Relaxed structures: Pb3O4

In Pb3O4, one Pb atom in 12 (site 2 of 2) was replaced by Ca, Sc or Br. All runs used one cell of 28 atoms, in which the atoms and the lattice relaxed.

Ca substituting for Pb (site 2 of 2) in Pb3O4 (Pbam), 1 in 12, relaxed in r2SCAN:
28
Lattice="0 0 6.882 6.688 0.0166 3.441 0.0245 9.9995 0" pbc="T T T"
Pb 3.272 1.936 1.72
O 2.254 4.163 1.72
Pb 0.202 6.898 1.72
O 1.153 9.111 1.72
O 4.506 3.166 3.303
Pb 3.386 5.001 3.43
O 2.429 6.935 3.433
O 5.775 8.069 3.433
O 0.973 1.94 3.544
O 5.618 0.891 5.161
Pb 2.775 1.903 5.161
Pb 6.426 3.068 5.161
O 2.165 4.121 5.161
O 4.474 5.846 5.161
Pb 0.154 6.892 5.161
Pb 3.512 8.1 5.161
O 1.184 9.159 5.161
O 0.973 1.94 6.779
Pb 6.687 0.02 6.889
Pb 3.386 5.001 6.893
O 2.429 6.935 6.89
O 5.775 8.069 6.89
O 4.506 3.166 7.02
O 5.514 0.815 8.602
Ca 6.345 3.078 8.602
O 4.555 5.869 8.602
Pb 3.52 8.129 8.602
Pb 6.687 0.02 10.316

Ca substituting for Pb (site 2 of 2) in Pb3O4 (Pbam), 1 in 12, relaxed in PBEsol:
28
Lattice="0 0 6.8776 6.5691 0.0064 3.4388 0.0089 9.9954 0" pbc="T T T"
Pb 3.093 1.911 1.719
O 2.145 4.164 1.719
Pb 0.259 6.894 1.719
O 1.156 9.137 1.719
O 4.38 3.125 3.329
Pb 3.301 4.994 3.43
O 2.353 6.935 3.431
O 5.636 8.056 3.435
O 0.956 1.957 3.517
O 5.455 0.867 5.158
Pb 2.82 1.915 5.158
Pb 6.283 3.083 5.158
O 2.073 4.132 5.158
O 4.417 5.826 5.158
Pb 0.237 6.899 5.158
Pb 3.526 8.1 5.158
O 1.179 9.17 5.158
O 0.956 1.957 6.799
Pb 6.567 0.018 6.883
Pb 3.301 4.994 6.886
O 2.353 6.935 6.885
O 5.636 8.056 6.882
O 4.38 3.125 6.987
O 5.379 0.797 8.597
Ca 6.213 3.032 8.597
O 4.494 5.817 8.597
Pb 3.538 8.12 8.597
Pb 6.567 0.018 10.311

Ca substituting for Pb (site 2 of 2) in Pb3O4 (Pbam), 1 in 12, relaxed in HSE06:
28
Lattice="0 0 6.8517 6.7906 0.0337 3.4258 0.0504 10.0219 0" pbc="T T T"
O 2.382 4.18 1.713
Pb 0.17 6.95 1.713
O 1.15 9.12 1.713
O 4.649 3.234 3.263
Pb 3.477 5.017 3.415
O 2.494 6.923 3.418
O 5.894 8.131 3.416
O 0.982 1.914 3.552
O 5.758 0.916 5.139
Pb 2.718 1.89 5.139
Pb 6.522 3.055 5.139
O 2.282 4.119 5.139
O 4.532 5.87 5.139
Pb 0.082 6.925 5.139
Pb 3.501 8.086 5.139
O 1.194 9.183 5.139
O 0.982 1.914 6.725
Pb 6.787 0.034 6.863
Pb 3.477 5.017 6.863
O 2.494 6.923 6.859
O 5.894 8.131 6.862
O 4.649 3.234 7.014
O 5.626 0.831 8.565
Pb 3.437 1.994 8.565
Ca 6.461 3.098 8.565
O 4.611 5.941 8.565
Pb 3.52 8.123 8.565
Pb 6.787 0.034 10.266

Ca substituting for Pb (site 2 of 2) in Pb3O4 (Pbam), 1 in 12, relaxed in HISS:
28
Lattice="0 0 6.7855 6.7746 0.0368 3.3928 0.0553 9.9159 0" pbc="T T T"
O 2.402 4.144 1.696
Pb 0.138 6.848 1.696
O 1.135 9.007 1.696
O 4.653 3.217 3.222
Pb 3.472 4.967 3.383
O 2.495 6.852 3.384
O 5.896 8.045 3.378
O 0.982 1.885 3.522
O 5.775 0.914 5.089
Pb 2.696 1.849 5.089
Pb 6.535 3.035 5.089
O 2.301 4.067 5.089
O 4.508 5.813 5.089
Pb 3.454 8.026 5.089
O 1.19 9.094 5.089
O 0.982 1.885 6.656
Pb 3.472 4.967 6.795
O 2.495 6.852 6.794
O 5.896 8.045 6.8
Pb 6.827 9.948 6.797
O 4.653 3.217 6.956
O 5.63 0.826 8.482
Pb 3.485 1.958 8.482
Ca 6.469 3.111 8.482
O 4.591 5.893 8.482
Pb 6.802 6.85 8.482
Pb 3.463 8.067 8.482
Pb 6.827 9.948 10.166

Sc substituting for Pb (site 2 of 2) in Pb3O4 (Pbam), 1 in 12, relaxed in r2SCAN:
28
Lattice="0 0 6.9191 6.805 0.1406 3.4596 0.2222 10.1741 0" pbc="T T T"
Pb 0.231 10.064 0.011
Pb 3.2 2.23 1.73
O 2.489 4.41 1.73
Pb 0.327 6.943 1.73
O 1.403 9.237 1.73
O 4.741 3.313 3.186
O 6.079 8.214 3.435
Pb 0.231 10.064 3.448
Pb 3.676 5.212 3.458
O 2.711 7.13 3.467
O 0.837 2.196 3.736
O 5.803 1.008 5.189
Pb 2.604 2.069 5.189
Pb 6.419 3.217 5.189
O 2.56 4.346 5.189
O 4.837 5.973 5.189
Pb 0.189 6.85 5.189
Pb 3.666 8.335 5.189
O 1.481 9.479 5.189
O 0.837 2.196 6.643
Pb 3.676 5.212 6.921
O 2.711 7.13 6.911
O 6.079 8.214 6.944
O 4.741 3.313 7.193
O 5.539 0.896 8.649
Sc 6.223 2.766 8.649
O 4.816 6.068 8.649
Pb 3.692 8.355 8.649

Sc substituting for Pb (site 2 of 2) in Pb3O4 (Pbam), 1 in 12, relaxed in PBEsol:
28
Lattice="0 0 6.9115 6.6194 0.0997 3.4557 0.155 10.171 0" pbc="T T T"
Pb 0.159 10.095 0.021
Pb 3.016 2.161 1.728
O 2.298 4.37 1.728
Pb 0.351 6.969 1.728
O 1.353 9.29 1.728
O 4.588 3.262 3.19
Pb 3.513 5.178 3.445
O 5.815 8.207 3.446
Pb 0.159 10.095 3.435
O 2.542 7.106 3.465
O 0.836 2.149 3.714
O 5.561 0.977 5.184
Pb 2.632 2.038 5.184
Pb 6.218 3.212 5.184
O 2.387 4.307 5.184
O 4.685 5.935 5.184
Pb 0.275 6.936 5.184
Pb 3.615 8.293 5.184
O 1.375 9.438 5.184
O 0.836 2.149 6.653
Pb 3.513 5.178 6.922
O 2.542 7.106 6.902
O 5.815 8.207 6.921
O 4.588 3.262 7.178
O 5.339 0.874 8.639
Sc 6.052 2.725 8.639
O 4.663 6.024 8.639
Pb 3.648 8.317 8.639

Sc substituting for Pb (site 2 of 2) in Pb3O4 (Pbam), 1 in 12, relaxed in HSE06:
28
Lattice="0 0 6.8769 7.017 0.2141 3.4384 0.3378 10.2318 0" pbc="T T T"
Pb 3.429 2.356 1.719
O 2.726 4.501 1.719
Pb 0.361 6.988 1.719
Pb 3.763 8.41 1.719
O 1.486 9.226 1.719
O 4.944 3.406 3.149
Pb 3.881 5.282 3.449
O 2.896 7.173 3.448
O 6.408 8.329 3.401
Pb 0.348 10.08 3.442
O 0.837 2.27 3.726
O 6.105 1.056 5.158
Pb 2.572 2.153 5.158
Pb 6.666 3.259 5.158
O 2.783 4.422 5.158
O 5.03 6.06 5.158
Pb 3.771 8.387 5.158
O 1.635 9.62 5.158
O 0.837 2.27 6.59
Pb 3.881 5.282 6.867
O 2.896 7.173 6.867
O 6.408 8.329 6.914
Pb 0.348 10.08 6.873
O 4.944 3.406 7.167
O 5.79 0.936 8.596
Sc 6.435 2.824 8.596
O 4.995 6.176 8.596
Pb 7.131 7.02 8.596

Br substituting for Pb (site 2 of 2) in Pb3O4 (Pbam), 1 in 12, spin-polarized, relaxed in r2SCAN:
28
Lattice="0 0 6.9194 6.6252 -0.0644 3.4597 -0.0941 10.2001 0" pbc="T T T"
Pb 0.001 0.005 0.006
O 2.135 4.224 1.73
Pb 0.06 7.058 1.73
O 0.982 9.186 1.73
O 1.312 1.711 3.218
Pb 3.275 5.101 3.397
O 2.272 6.998 3.441
Pb 0.001 0.005 3.454
O 4.124 3.153 3.503
O 5.533 8.194 3.481
O 5.502 0.779 5.19
Pb 2.931 1.798 5.19
Pb 6.568 2.955 5.19
Br 0.122 3.925 5.19
O 1.947 4.112 5.19
O 4.245 5.882 5.19
Pb -0.014 7.122 5.19
Pb 3.361 8.183 5.19
O 1.037 9.405 5.19
O 4.124 3.153 6.877
O 2.272 6.998 6.938
O 5.533 8.194 6.898
Pb 3.275 5.101 6.983
O 1.312 1.711 7.161
O 5.348 0.612 8.649
Pb 3.316 1.976 8.649
O 4.381 5.992 8.649
Pb 3.323 8.294 8.649

Br substituting for Pb (site 2 of 2) in Pb3O4 (Pbam), 1 in 12, spin-polarized, relaxed in PBEsol:
28
Lattice="0 0 6.9037 6.5057 -0.0657 3.4519 -0.0943 10.2168 0" pbc="T T T"
Pb 3.212 1.998 1.726
O 2.066 4.228 1.726
Pb 0.158 7.056 1.726
O 0.976 9.23 1.726
O 1.257 1.736 3.233
Pb 3.221 5.104 3.396
O 2.191 6.995 3.449
Pb 6.489 -0.063 3.459
O 4.095 3.159 3.501
O 5.4 8.196 3.464
O 5.336 0.77 5.178
Pb 2.827 1.791 5.178
Pb 6.34 2.973 5.178
Br 0.077 3.982 5.178
O 1.916 4.116 5.178
O 4.226 5.891 5.178
Pb 0.09 7.128 5.178
Pb 3.39 8.196 5.178
O 1.049 9.434 5.178
Pb 6.489 -0.063 6.897
O 4.095 3.159 6.854
O 2.191 6.995 6.907
O 5.4 8.196 6.891
Pb 3.221 5.104 6.959
O 1.257 1.736 7.123
O 5.173 0.547 8.63
O 4.327 5.997 8.63
Pb 3.387 8.307 8.63

Br substituting for Pb (site 2 of 2) in Pb3O4 (Pbam), 1 in 12, spin-polarized, relaxed in HSE06:
28
Lattice="0 0 6.8988 6.6843 -0.0635 3.4494 -0.0932 10.2367 0" pbc="T T T"
Pb 0.011 0.008 0.008
Pb 0.057 2.986 1.725
O 2.163 4.273 1.725
Pb 0.001 7.121 1.725
Pb 3.259 8.313 1.725
O 0.988 9.195 1.725
O 1.35 1.671 3.206
Pb 0.011 0.008 3.441
Pb 3.302 5.118 3.375
O 2.306 7 3.421
O 4.125 3.18 3.475
O 5.595 8.263 3.475
O 5.61 0.77 5.174
Pb 2.957 1.826 5.174
Br 0.173 3.974 5.174
O 1.972 4.122 5.174
O 4.23 5.891 5.174
Pb 3.332 8.17 5.174
O 1.011 9.451 5.174
O 4.125 3.18 6.874
O 2.306 7 6.927
O 5.595 8.263 6.873
Pb 3.302 5.118 6.973
O 1.35 1.671 7.142
O 5.421 0.653 8.623
Pb 3.439 1.986 8.623
O 4.417 5.985 8.623
Pb 6.594 7.119 8.623

Br substituting for Pb (site 2 of 2) in Pb3O4 (Pbam), 1 in 12, spin-polarized, relaxed in HISS:
28
Lattice="0 0 6.8292 6.661 -0.0613 3.4146 -0.0906 10.1184 0" pbc="T T T"
Pb 0.093 2.971 1.707
O 2.148 4.263 1.707
Pb -0.027 7.023 1.707
Pb 3.204 8.253 1.707
O 0.981 9.075 1.707
O 1.353 1.641 3.167
Pb 3.287 5.065 3.34
Pb 0.019 0.012 3.407
O 4.09 3.139 3.418
O 2.318 6.936 3.381
O 5.594 8.174 3.437
O 5.61 0.753 5.122
Pb 2.971 1.791 5.122
Br 0.185 3.88 5.122
O 1.96 4.075 5.122
O 4.193 5.813 5.122
Pb 3.283 8.114 5.122
O 1.003 9.343 5.122
Pb 0.019 0.012 6.837
O 4.09 3.139 6.826
O 5.594 8.174 6.807
Pb 3.287 5.065 6.904
O 2.318 6.936 6.863
O 1.353 1.641 7.077
O 5.429 0.677 8.537
Pb 3.461 1.925 8.537
O 4.401 5.904 8.537
Pb 6.538 7.011 8.537
